Relaxed structures: Pt3CuAl2

One point defect at a time was put into Pt3CuAl2: Cu-on-Al antisite; Cu vacancy. The perfect cell has 24 atoms. Its lattice was held, and the atoms relaxed.

Pt3CuAl2 (P4/mmm), relaxed in r2SCAN:
{"group": "P4/mmm", "cell": {"a": 2.848, "c": 10.362}, "sites": [["Al", "2h", 0.5, 0.5, 0.1736], ["Cu", "1d", 0.5, 0.5, 0.5], ["Pt", "1a", 0, 0, 0], ["Pt", "2g", 0, 0, 0.3282]]}

Pt3CuAl2 (P4/mmm), relaxed in PBEsol:
{"group": "P4/mmm", "cell": {"a": 2.832, "c": 10.369}, "sites": [["Al", "2h", 0.5, 0.5, 0.174], ["Cu", "1d", 0.5, 0.5, 0.5], ["Pt", "1a", 0, 0, 0], ["Pt", "2g", 0, 0, 0.3298]]}

Pt3CuAl2 (P4/mmm), relaxed in r2SCAN+SOC:
{"group": "P4/mmm", "cell": {"a": 2.839, "c": 10.404}, "sites": [["Al", "2h", 0.5, 0.5, 0.1735], ["Cu", "1d", 0.5, 0.5, 0.5], ["Pt", "1a", 0, 0, 0], ["Pt", "2g", 0, 0, 0.3286]]}

A neutral Cu-on-Al antisite in Pt3CuAl2 (P4/mmm), 24-atom cell, relaxed in r2SCAN:
{"group": "I4mm", "cell": {"a": 5.695, "c": 20.724}, "sites": [["Al", "2a", 0, 0, 0.1643], ["Al", "2a", 0, 0, 0.6649], ["Al", "2a", 0, 0, 0.8373], ["Al", "4b", 0, 0.5, 0.1636], ["Al", "4b", 0, 0.5, 0.3372], ["Cu", "2a", 0, 0, 0.3341], ["Cu", "2a", 0, 0, 0.4995], ["Cu", "2a", 0, 0, 0.9994], ["Cu", "4b", 0, 0.5, 0.4999], ["Pt", "8c", 0.2491, 0.2491, 0.7489], ["Pt", "8c", 0.2497, 0.2497, 0.9149], ["Pt", "8c", 0.2499, 0.2499, 0.586]]}

A neutral Cu-on-Al antisite in Pt3CuAl2 (P4/mmm), 24-atom cell, relaxed in PBEsol:
{"group": "I4mm", "cell": {"a": 5.664, "c": 20.738}, "sites": [["Al", "2a", 0, 0, 0.1641], ["Al", "2a", 0, 0, 0.6648], ["Al", "2a", 0, 0, 0.8374], ["Al", "4b", 0, 0.5, 0.1635], ["Al", "4b", 0, 0.5, 0.3372], ["Cu", "2a", 0, 0, 0.3344], ["Cu", "2a", 0, 0, 0.4996], ["Cu", "2a", 0, 0, 0.9994], ["Cu", "4b", 0, 0.5, 0.4999], ["Pt", "8c", 0.2494, 0.2494, 0.749], ["Pt", "8c", 0.2499, 0.2499, 0.5853], ["Pt", "8c", 0.2499, 0.2499, 0.9155]]}

A neutral Cu-on-Al antisite in Pt3CuAl2 (P4/mmm), 24-atom cell, relaxed in r2SCAN+SOC:
{"group": "I4mm", "cell": {"a": 5.677, "c": 20.807}, "sites": [["Al", "2a", 0, 0, 0.1644], ["Al", "2a", 0, 0, 0.6651], ["Al", "2a", 0, 0, 0.8372], ["Al", "4b", 0, 0.5, 0.1637], ["Al", "4b", 0, 0.5, 0.337], ["Cu", "2a", 0, 0, 0.3341], ["Cu", "2a", 0, 0, 0.4995], ["Cu", "2a", 0, 0, 0.9994], ["Cu", "4b", 0, 0.5, 0.4999], ["Pt", "8c", 0.2492, 0.2492, 0.7489], ["Pt", "8c", 0.2498, 0.2498, 0.9149], ["Pt", "8c", 0.2499, 0.2499, 0.5859]]}

A neutral Cu vacancy in Pt3CuAl2 (P4/mmm), 24-atom cell, relaxed in r2SCAN:
{"group": "I4/mmm", "cell": {"a": 5.695, "c": 20.724}, "sites": [["Al", "4e", 0, 0, 0.1607], ["Al", "4e", 0, 0, 0.3381], ["Al", "8g", 0, 0.5, 0.1623], ["Cu", "2a", 0, 0, 0], ["Cu", "4c", 0, 0.5, 0], ["Pt", "8f", 0.25, 0.25, 0.25], ["Pt", "16m", 0.2489, 0.2489, 0.4153]]}

A neutral Cu vacancy in Pt3CuAl2 (P4/mmm), 24-atom cell, relaxed in PBEsol:
{"group": "I4/mmm", "cell": {"a": 5.664, "c": 20.738}, "sites": [["Al", "4e", 0, 0, 0.1605], ["Al", "4e", 0, 0, 0.3382], ["Al", "8g", 0, 0.5, 0.1621], ["Cu", "2a", 0, 0, 0], ["Cu", "4c", 0, 0.5, 0], ["Pt", "8f", 0.25, 0.25, 0.25], ["Pt", "16m", 0.2486, 0.2486, 0.4162]]}

A neutral Cu vacancy in Pt3CuAl2 (P4/mmm), 24-atom cell, relaxed in r2SCAN+SOC:
{"group": "I4/mmm", "cell": {"a": 5.677, "c": 20.807}, "sites": [["Al", "4e", 0, 0, 0.1609], ["Al", "4e", 0, 0, 0.3381], ["Al", "8g", 0, 0.5, 0.1623], ["Cu", "2a", 0, 0, 0], ["Cu", "4c", 0, 0.5, 0], ["Pt", "8f", 0.25, 0.25, 0.25], ["Pt", "16m", 0.2489, 0.2489, 0.4155]]}
